Relaxed structures: CsRbMgSn

In CsRbMgSn, one Sn atom in 8 (site 1 of 2) was replaced by P, As or Sb. All runs used one cell of 32 atoms, in which the atoms and the lattice relaxed.

CsRbMgSn (Amm2), relaxed in r2SCAN:
{"group": "Amm2", "cell": {"a": 6.795, "b": 11.856, "c": 9.111}, "sites": [["Cs", "4d", 0, 0.1679, 0.0054], ["Mg", "4c", 0.2494, 0, 0.6354], ["Rb", "4e", 0.5, 0.1688, 0.2772], ["Sn", "2a", 0, 0, 0.3934], ["Sn", "2b", 0.5, 0, 0.8775]]}

CsRbMgSn (Amm2), relaxed in r2SCAN+D3(BJ)-ATM:
{"group": "Amm2", "cell": {"a": 6.737, "b": 11.766, "c": 9.046}, "sites": [["Cs", "4d", 0, 0.1683, 0.006], ["Mg", "4c", 0.2495, 0, 0.6357], ["Rb", "4e", 0.5, 0.169, 0.2761], ["Sn", "2a", 0, 0, 0.3919], ["Sn", "2b", 0.5, 0, 0.8796]]}

P substituting for Sn (site 1 of 2) in CsRbMgSn (Amm2), 1 in 8, relaxed in r2SCAN:
{"group": "Amm2", "cell": {"a": 11.75, "b": 13.357, "c": 18.248}, "sites": [["Cs", "4c", 0.1659, 0, 0.4931], ["Cs", "4c", 0.168, 0, 0.9976], ["Cs", "4c", 0.3235, 0, 0.245], ["Cs", "4c", 0.3309, 0, 0.7452], ["Mg", "4d", 0, 0.1226, 0.1911], ["Mg", "4d", 0, 0.1245, 0.6864], ["Mg", "4e", 0.5, 0.1236, 0.4301], ["Mg", "4e", 0.5, 0.1252, 0.9306], ["P", "2a", 0, 0, 0.295], ["Rb", "8f", 0.1696, 0.2486, 0.8617], ["Rb", "8f", 0.333, 0.2493, 0.6105], ["Sn", "2a", 0, 0, 0.8088], ["Sn", "2b", 0.5, 0, 0.0527], ["Sn", "2b", 0.5, 0, 0.5525], ["Sn", "4d", 0, 0.2449, 0.0666], ["Sn", "4e", 0.5, 0.2484, 0.3084]]}

P substituting for Sn (site 1 of 2) in CsRbMgSn (Amm2), 1 in 8, relaxed in PBEsol:
{"group": "Amm2", "cell": {"a": 11.534, "b": 13.189, "c": 17.968}, "sites": [["Cs", "4c", 0.1668, 0, 0.4937], ["Cs", "4c", 0.169, 0, 0.9984], ["Cs", "4c", 0.3233, 0, 0.2462], ["Cs", "4c", 0.3303, 0, 0.7465], ["Mg", "4d", 0, 0.1225, 0.1911], ["Mg", "4d", 0, 0.1241, 0.6857], ["Mg", "4e", 0.5, 0.1235, 0.4301], ["Mg", "4e", 0.5, 0.1253, 0.9305], ["P", "2a", 0, 0, 0.2979], ["Rb", "8f", 0.1707, 0.2491, 0.8609], ["Rb", "8f", 0.3315, 0.2494, 0.6099], ["Sn", "2a", 0, 0, 0.8113], ["Sn", "2b", 0.5, 0, 0.0556], ["Sn", "2b", 0.5, 0, 0.5556], ["Sn", "4d", 0, 0.2445, 0.0636], ["Sn", "4e", 0.5, 0.2483, 0.3054]]}

P substituting for Sn (site 1 of 2) in CsRbMgSn (Amm2), 1 in 8, relaxed in r2SCAN+D3(BJ)-ATM:
{"group": "Amm2", "cell": {"a": 11.664, "b": 13.246, "c": 18.111}, "sites": [["Cs", "4c", 0.1661, 0, 0.4922], ["Cs", "4c", 0.1687, 0, 0.9973], ["Cs", "4c", 0.3231, 0, 0.2448], ["Cs", "4c", 0.3306, 0, 0.7451], ["Mg", "4d", 0, 0.1225, 0.1911], ["Mg", "4d", 0, 0.1243, 0.686], ["Mg", "4e", 0.5, 0.1237, 0.4301], ["Mg", "4e", 0.5, 0.1253, 0.9306], ["P", "2a", 0, 0, 0.2962], ["Rb", "8f", 0.1695, 0.2493, 0.8621], ["Rb", "8f", 0.3328, 0.2492, 0.6111], ["Sn", "2a", 0, 0, 0.8093], ["Sn", "2b", 0.5, 0, 0.0536], ["Sn", "2b", 0.5, 0, 0.5533], ["Sn", "4d", 0, 0.2447, 0.0657], ["Sn", "4e", 0.5, 0.2484, 0.3074]]}

As substituting for Sn (site 1 of 2) in CsRbMgSn (Amm2), 1 in 8, relaxed in r2SCAN:
{"group": "Amm2", "cell": {"a": 11.771, "b": 13.37, "c": 18.287}, "sites": [["As", "2a", 0, 0, 0.2982], ["Cs", "4c", 0.1664, 0, 0.4941], ["Cs", "4c", 0.1679, 0, 0.9972], ["Cs", "4c", 0.3252, 0, 0.2451], ["Cs", "4c", 0.331, 0, 0.7455], ["Mg", "4d", 0, 0.1244, 0.1893], ["Mg", "4d", 0, 0.1246, 0.6859], ["Mg", "4e", 0.5, 0.1236, 0.4305], ["Mg", "4e", 0.5, 0.1252, 0.9308], ["Rb", "8f", 0.1695, 0.2486, 0.8617], ["Rb", "8f", 0.3328, 0.2493, 0.6106], ["Sn", "2a", 0, 0, 0.808], ["Sn", "2b", 0.5, 0, 0.0526], ["Sn", "2b", 0.5, 0, 0.5527], ["Sn", "4d", 0, 0.246, 0.0654], ["Sn", "4e", 0.5, 0.2484, 0.309]]}

As substituting for Sn (site 1 of 2) in CsRbMgSn (Amm2), 1 in 8, relaxed in PBEsol:
{"group": "Amm2", "cell": {"a": 11.557, "b": 13.2, "c": 18.008}, "sites": [["As", "2a", 0, 0, 0.3013], ["Cs", "4c", 0.1674, 0, 0.4949], ["Cs", "4c", 0.1689, 0, 0.998], ["Cs", "4c", 0.3251, 0, 0.2463], ["Cs", "4c", 0.3304, 0, 0.7467], ["Mg", "4d", 0, 0.1241, 0.1891], ["Mg", "4d", 0, 0.1241, 0.6852], ["Mg", "4e", 0.5, 0.1235, 0.4305], ["Mg", "4e", 0.5, 0.1252, 0.9308], ["Rb", "8f", 0.1707, 0.249, 0.8609], ["Rb", "8f", 0.3313, 0.2495, 0.6099], ["Sn", "2a", 0, 0, 0.8105], ["Sn", "2b", 0.5, 0, 0.0556], ["Sn", "2b", 0.5, 0, 0.5558], ["Sn", "4d", 0, 0.2457, 0.0623], ["Sn", "4e", 0.5, 0.2483, 0.306]]}

As substituting for Sn (site 1 of 2) in CsRbMgSn (Amm2), 1 in 8, relaxed in r2SCAN+D3(BJ)-ATM:
{"group": "Amm2", "cell": {"a": 11.685, "b": 13.255, "c": 18.151}, "sites": [["As", "2a", 0, 0, 0.2997], ["Cs", "4c", 0.1666, 0, 0.4935], ["Cs", "4c", 0.1686, 0, 0.9969], ["Cs", "4c", 0.3249, 0, 0.2448], ["Cs", "4c", 0.3307, 0, 0.7452], ["Mg", "4d", 0, 0.1241, 0.1895], ["Mg", "4d", 0, 0.1244, 0.6857], ["Mg", "4e", 0.5, 0.1237, 0.4303], ["Mg", "4e", 0.5, 0.1253, 0.9307], ["Rb", "8f", 0.1695, 0.2491, 0.862], ["Rb", "8f", 0.3327, 0.2493, 0.6111], ["Sn", "2a", 0, 0, 0.8087], ["Sn", "2b", 0.5, 0, 0.0534], ["Sn", "2b", 0.5, 0, 0.5533], ["Sn", "4d", 0, 0.2456, 0.0647], ["Sn", "4e", 0.5, 0.2485, 0.3079]]}

Sb substituting for Sn (site 1 of 2) in CsRbMgSn (Amm2), 1 in 8, spin-polarized, relaxed in r2SCAN:
{"group": "Amm2", "cell": {"a": 11.821, "b": 13.382, "c": 18.449}, "sites": [["Cs", "4c", 0.1685, 0, 0.9962], ["Cs", "4c", 0.1689, 0, 0.498], ["Cs", "4c", 0.3302, 0, 0.2453], ["Cs", "4c", 0.3323, 0, 0.7459], ["Mg", "4d", 0, 0.1239, 0.6848], ["Mg", "4d", 0, 0.1264, 0.1838], ["Mg", "4e", 0.5, 0.1242, 0.4315], ["Mg", "4e", 0.5, 0.1255, 0.9315], ["Rb", "8f", 0.1709, 0.2479, 0.8615], ["Rb", "8f", 0.3336, 0.2496, 0.6105], ["Sb", "2a", 0, 0, 0.3048], ["Sn", "2a", 0, 0, 0.8065], ["Sn", "2b", 0.5, 0, 0.0526], ["Sn", "2b", 0.5, 0, 0.553], ["Sn", "4d", 0, 0.249, 0.0636], ["Sn", "4e", 0.5, 0.2488, 0.31]]}

Sb substituting for Sn (site 1 of 2) in CsRbMgSn (Amm2), 1 in 8, spin-polarized, relaxed in PBEsol:
{"group": "Amm2", "cell": {"a": 11.604, "b": 13.227, "c": 18.142}, "sites": [["Cs", "4c", 0.169, 0, 0.9971], ["Cs", "4c", 0.1693, 0, 0.4988], ["Cs", "4c", 0.329, 0, 0.2464], ["Cs", "4c", 0.3309, 0, 0.7471], ["Mg", "4d", 0, 0.1238, 0.6844], ["Mg", "4d", 0, 0.1265, 0.1837], ["Mg", "4e", 0.5, 0.1237, 0.4313], ["Mg", "4e", 0.5, 0.1252, 0.9312], ["Rb", "8f", 0.1714, 0.2482, 0.8609], ["Rb", "8f", 0.3314, 0.2497, 0.6099], ["Sb", "2a", 0, 0, 0.3075], ["Sn", "2a", 0, 0, 0.8092], ["Sn", "2b", 0.5, 0, 0.0552], ["Sn", "2b", 0.5, 0, 0.556], ["Sn", "4d", 0, 0.2488, 0.0602], ["Sn", "4e", 0.5, 0.2485, 0.3072]]}

Sb substituting for Sn (site 1 of 2) in CsRbMgSn (Amm2), 1 in 8, spin-polarized, relaxed in r2SCAN+D3(BJ)-ATM:
{"group": "Amm2", "cell": {"a": 11.732, "b": 13.272, "c": 18.313}, "sites": [["Cs", "4c", 0.1689, 0, 0.9959], ["Cs", "4c", 0.1692, 0, 0.4978], ["Cs", "4c", 0.3295, 0, 0.2448], ["Cs", "4c", 0.3318, 0, 0.7456], ["Mg", "4d", 0, 0.1239, 0.6847], ["Mg", "4d", 0, 0.1264, 0.1838], ["Mg", "4e", 0.5, 0.1241, 0.4313], ["Mg", "4e", 0.5, 0.1255, 0.9313], ["Rb", "8f", 0.171, 0.2481, 0.8622], ["Rb", "8f", 0.3334, 0.2495, 0.611], ["Sb", "2a", 0, 0, 0.3058], ["Sn", "2a", 0, 0, 0.8072], ["Sn", "2b", 0.5, 0, 0.0532], ["Sn", "2b", 0.5, 0, 0.5537], ["Sn", "4d", 0, 0.2489, 0.0626], ["Sn", "4e", 0.5, 0.2487, 0.3089]]}
